Relaxed structures: TiIr2Al8

In TiIr2Al8, one Ir atom in 6 was replaced by Ru, Ag or Au. All runs used one cell of 33 atoms, in which the atoms and the lattice relaxed.

TiIr2Al8 (Immm), relaxed in HSE12:
{"group": "Immm", "cell": {"a": 3.912, "b": 7.559, "c": 11.331}, "sites": [["Al", "4h", 0, 0.1869, 0.5], ["Al", "4j", 0, 0.5, 0.3429], ["Al", "8l", 0, 0.2755, 0.1593], ["Ir", "4i", 0, 0, 0.3], ["Ti", "2a", 0, 0, 0]]}

Ru substituting for Ir in TiIr2Al8 (Immm), 1 in 6, relaxed in r2SCAN:
{"group": "Imm2", "cell": {"a": 7.57, "b": 11.727, "c": 11.409}, "sites": [["Al", "2b", 0, 0.5, 0.1576], ["Al", "2b", 0, 0.5, 0.8426], ["Al", "4c", 0.1873, 0, 0.5003], ["Al", "4c", 0.2241, 0.5, 0.6593], ["Al", "4c", 0.2266, 0.5, 0.3398], ["Al", "4d", 0, 0.1653, 0.8422], ["Al", "4d", 0, 0.1674, 0.1573], ["Al", "8e", 0.1901, 0.333, 0.5001], ["Al", "8e", 0.2251, 0.1654, 0.66], ["Al", "8e", 0.2253, 0.1666, 0.3401], ["Ir", "2a", 0, 0, 0.2992], ["Ir", "4d", 0, 0.3328, 0.6991], ["Ir", "4d", 0, 0.333, 0.3016], ["Ru", "2a", 0, 0, 0.7004], ["Ti", "2a", 0, 0, 0.0009], ["Ti", "4d", 0, 0.3328, 0.9994]]}

Ru substituting for Ir in TiIr2Al8 (Immm), 1 in 6, relaxed in PBEsol:
{"group": "Imm2", "cell": {"a": 7.542, "b": 11.749, "c": 11.374}, "sites": [["Al", "2b", 0, 0.5, 0.1563], ["Al", "2b", 0, 0.5, 0.844], ["Al", "4c", 0.1867, 0, 0.5003], ["Al", "4c", 0.223, 0.5, 0.6587], ["Al", "4c", 0.2255, 0.5, 0.3404], ["Al", "4d", 0, 0.1653, 0.8435], ["Al", "4d", 0, 0.1674, 0.1561], ["Al", "8e", 0.1896, 0.333, 0.5002], ["Al", "8e", 0.2237, 0.1654, 0.6594], ["Al", "8e", 0.2242, 0.1666, 0.3407], ["Ir", "2a", 0, 0, 0.2985], ["Ir", "4d", 0, 0.333, 0.6998], ["Ir", "4d", 0, 0.333, 0.3009], ["Ru", "2a", 0, 0, 0.7011], ["Ti", "2a", 0, 0, 0.0009], ["Ti", "4d", 0, 0.3328, 0.9994]]}

Ru substituting for Ir in TiIr2Al8 (Immm), 1 in 6, relaxed in HSE06:
{"group": "Imm2", "cell": {"a": 7.597, "b": 11.682, "c": 11.39}, "sites": [["Al", "2b", 0, 0.5, 0.1574], ["Al", "2b", 0, 0.5, 0.8429], ["Al", "4c", 0.1837, 0, 0.5004], ["Al", "4c", 0.2246, 0.5, 0.6595], ["Al", "4c", 0.2274, 0.5, 0.3394], ["Al", "4d", 0, 0.1649, 0.8419], ["Al", "4d", 0, 0.1675, 0.1575], ["Al", "8e", 0.187, 0.3334, 0.5001], ["Al", "8e", 0.2248, 0.1654, 0.6598], ["Al", "8e", 0.2253, 0.1667, 0.3404], ["Ir", "2a", 0, 0, 0.2989], ["Ir", "4d", 0, 0.333, 0.6998], ["Ir", "4d", 0, 0.3332, 0.3009], ["Ru", "2a", 0, 0, 0.7007], ["Ti", "2a", 0, 0, 0.0011], ["Ti", "4d", 0, 0.3326, 0.9995]]}

Ag substituting for Ir in TiIr2Al8 (Immm), 1 in 6, relaxed in r2SCAN:
{"group": "Imm2", "cell": {"a": 7.534, "b": 11.906, "c": 11.397}, "sites": [["Ag", "2a", 0, 0, 0.6942], ["Al", "2b", 0, 0.5, 0.1603], ["Al", "2b", 0, 0.5, 0.8384], ["Al", "4c", 0.2062, 0, 0.4944], ["Al", "4c", 0.2162, 0.5, 0.3484], ["Al", "4c", 0.221, 0.5, 0.6571], ["Al", "4d", 0, 0.1654, 0.1557], ["Al", "4d", 0, 0.1695, 0.848], ["Al", "8e", 0.1917, 0.3306, 0.5007], ["Al", "8e", 0.2237, 0.1662, 0.3391], ["Al", "8e", 0.2306, 0.1696, 0.6603], ["Ir", "2a", 0, 0, 0.2995], ["Ir", "4d", 0, 0.3293, 0.6988], ["Ir", "4d", 0, 0.3327, 0.3014], ["Ti", "2a", 0, 0, 0.9987], ["Ti", "4d", 0, 0.3361, 0.0006]]}

Ag substituting for Ir in TiIr2Al8 (Immm), 1 in 6, relaxed in PBEsol:
{"group": "Imm2", "cell": {"a": 7.518, "b": 11.903, "c": 11.373}, "sites": [["Ag", "2a", 0, 0, 0.6951], ["Al", "2b", 0, 0.5, 0.1595], ["Al", "2b", 0, 0.5, 0.8395], ["Al", "4c", 0.2047, 0, 0.4946], ["Al", "4c", 0.2157, 0.5, 0.3489], ["Al", "4c", 0.2203, 0.5, 0.6566], ["Al", "4d", 0, 0.1655, 0.1546], ["Al", "4d", 0, 0.1694, 0.8489], ["Al", "8e", 0.1907, 0.3305, 0.5007], ["Al", "8e", 0.2229, 0.1663, 0.3394], ["Al", "8e", 0.2295, 0.1694, 0.6598], ["Ir", "2a", 0, 0, 0.2988], ["Ir", "4d", 0, 0.3295, 0.6992], ["Ir", "4d", 0, 0.3328, 0.3009], ["Ti", "2a", 0, 0, 0.9988], ["Ti", "4d", 0, 0.3362, 0.0006]]}

Ag substituting for Ir in TiIr2Al8 (Immm), 1 in 6, relaxed in HSE06:
{"group": "Imm2", "cell": {"a": 7.541, "b": 11.914, "c": 11.357}, "sites": [["Ag", "2a", 0, 0, 0.3045], ["Al", "2b", 0, 0.5, 0.1617], ["Al", "2b", 0, 0.5, 0.84], ["Al", "4c", 0.2043, 0, 0.5058], ["Al", "4c", 0.2145, 0.5, 0.65], ["Al", "4c", 0.2197, 0.5, 0.3439], ["Al", "4d", 0, 0.1654, 0.845], ["Al", "4d", 0, 0.17, 0.1508], ["Al", "8e", 0.1892, 0.3301, 0.4993], ["Al", "8e", 0.2229, 0.1661, 0.6606], ["Al", "8e", 0.2308, 0.1697, 0.3402], ["Ir", "2a", 0, 0, 0.7023], ["Ir", "4d", 0, 0.3286, 0.3002], ["Ir", "4d", 0, 0.3329, 0.6994], ["Ti", "2a", 0, 0, 0.0019], ["Ti", "4d", 0, 0.3364, 0.9994]]}

Au substituting for Ir in TiIr2Al8 (Immm), 1 in 6, relaxed in r2SCAN:
{"group": "Imm2", "cell": {"a": 7.526, "b": 11.909, "c": 11.387}, "sites": [["Al", "2b", 0, 0.5, 0.1597], ["Al", "2b", 0, 0.5, 0.8391], ["Al", "4c", 0.2052, 0, 0.495], ["Al", "4c", 0.2164, 0.5, 0.3475], ["Al", "4c", 0.222, 0.5, 0.6576], ["Al", "4d", 0, 0.1652, 0.156], ["Al", "4d", 0, 0.1696, 0.8473], ["Al", "8e", 0.1918, 0.3312, 0.5005], ["Al", "8e", 0.2236, 0.1663, 0.3395], ["Al", "8e", 0.2294, 0.1697, 0.66], ["Au", "2a", 0, 0, 0.6934], ["Ir", "2a", 0, 0, 0.3007], ["Ir", "4d", 0, 0.3304, 0.6988], ["Ir", "4d", 0, 0.3329, 0.301], ["Ti", "2a", 0, 0, 0.9989], ["Ti", "4d", 0, 0.336, 0.0008]]}

Au substituting for Ir in TiIr2Al8 (Immm), 1 in 6, relaxed in PBEsol:
{"group": "Imm2", "cell": {"a": 7.511, "b": 11.904, "c": 11.366}, "sites": [["Al", "2b", 0, 0.5, 0.16], ["Al", "2b", 0, 0.5, 0.841], ["Al", "4c", 0.2041, 0, 0.505], ["Al", "4c", 0.2159, 0.5, 0.6519], ["Al", "4c", 0.2212, 0.5, 0.3429], ["Al", "4d", 0, 0.1653, 0.8451], ["Al", "4d", 0, 0.1696, 0.1517], ["Al", "8e", 0.1908, 0.3311, 0.4995], ["Al", "8e", 0.2229, 0.1663, 0.6602], ["Al", "8e", 0.2286, 0.1695, 0.3404], ["Au", "2a", 0, 0, 0.3059], ["Ir", "2a", 0, 0, 0.7], ["Ir", "4d", 0, 0.3305, 0.3007], ["Ir", "4d", 0, 0.333, 0.6994], ["Ti", "2a", 0, 0, 0.0011], ["Ti", "4d", 0, 0.3361, 0.9992]]}

Au substituting for Ir in TiIr2Al8 (Immm), 1 in 6, relaxed in HSE06:
{"group": "Imm2", "cell": {"a": 7.532, "b": 11.916, "c": 11.344}, "sites": [["Al", "2b", 0, 0.5, 0.1595], ["Al", "2b", 0, 0.5, 0.8391], ["Al", "4c", 0.2031, 0, 0.4949], ["Al", "4c", 0.2149, 0.5, 0.3487], ["Al", "4c", 0.2209, 0.5, 0.6567], ["Al", "4d", 0, 0.1652, 0.1553], ["Al", "4d", 0, 0.1702, 0.8483], ["Al", "8e", 0.1893, 0.3308, 0.5006], ["Al", "8e", 0.2228, 0.1662, 0.3398], ["Al", "8e", 0.2293, 0.1697, 0.6596], ["Au", "2a", 0, 0, 0.695], ["Ir", "2a", 0, 0, 0.2991], ["Ir", "4d", 0, 0.33, 0.6998], ["Ir", "4d", 0, 0.333, 0.3002], ["Ti", "2a", 0, 0, 0.9982], ["Ti", "4d", 0, 0.3363, 0.0007]]}

Au substituting for Ir in TiIr2Al8 (Immm), 1 in 6, relaxed in HSE12:
{"group": "Imm2", "cell": {"a": 7.523, "b": 11.902, "c": 11.316}, "sites": [["Al", "2b", 0, 0.5, 0.1593], ["Al", "2b", 0, 0.5, 0.839], ["Al", "4c", 0.2028, 0, 0.4949], ["Al", "4c", 0.2149, 0.5, 0.3488], ["Al", "4c", 0.2209, 0.5, 0.6566], ["Al", "4d", 0, 0.1652, 0.1552], ["Al", "4d", 0, 0.1703, 0.8485], ["Al", "8e", 0.189, 0.3308, 0.5006], ["Al", "8e", 0.2228, 0.1662, 0.3399], ["Al", "8e", 0.2295, 0.1697, 0.6595], ["Au", "2a", 0, 0, 0.6953], ["Ir", "2a", 0, 0, 0.2988], ["Ir", "4d", 0, 0.3298, 0.7], ["Ir", "4d", 0, 0.333, 0.3001], ["Ti", "2a", 0, 0, 0.9981], ["Ti", "4d", 0, 0.3364, 0.0007]]}
